Relaxed structures: Nb2C

Biaxial strain was applied to Nb2C in the (001) plane. Positive strain is tensile. The atoms and the rest of the lattice relaxed, so that the only stress is the imposed one.

Nb2C (Pnma), +0.75% biaxial strain in the (001) plane, relaxed in PBEsol (GPAW):
{"group": "Pnma", "cell": {"a": 10.934, "b": 3.091, "c": 4.916}, "sites": [["C", "4c", 0.1248, 0.75, 0.4914], ["Nb", "4c", 0.0451, 0.25, 0.7455], ["Nb", "4c", 0.2039, 0.25, 0.2366]]}

Nb2C (Pnma), +1.5% biaxial strain in the (001) plane, relaxed in PBEsol (GPAW):
{"group": "Pnma", "cell": {"a": 11.015, "b": 3.114, "c": 4.891}, "sites": [["C", "4c", 0.1248, 0.75, 0.4916], ["Nb", "4c", 0.045, 0.25, 0.7452], ["Nb", "4c", 0.2039, 0.25, 0.2371]]}

Nb2C (Pnma), +2.25% biaxial strain in the (001) plane, relaxed in PBEsol (GPAW):
{"group": "Pnma", "cell": {"a": 11.096, "b": 3.137, "c": 4.866}, "sites": [["C", "4c", 0.1247, 0.75, 0.4917], ["Nb", "4c", 0.0449, 0.25, 0.7449], ["Nb", "4c", 0.204, 0.25, 0.2376]]}

Nb2C (Pnma), +2.25% biaxial strain in the (001) plane, other dimensions held, relaxed in PBEsol (GPAW):
{"group": "Pnma", "cell": {"a": 11.096, "b": 3.137, "c": 4.941}, "sites": [["C", "4c", 0.1249, 0.75, 0.4919], ["Nb", "4c", 0.0451, 0.25, 0.7432], ["Nb", "4c", 0.204, 0.25, 0.2387]]}
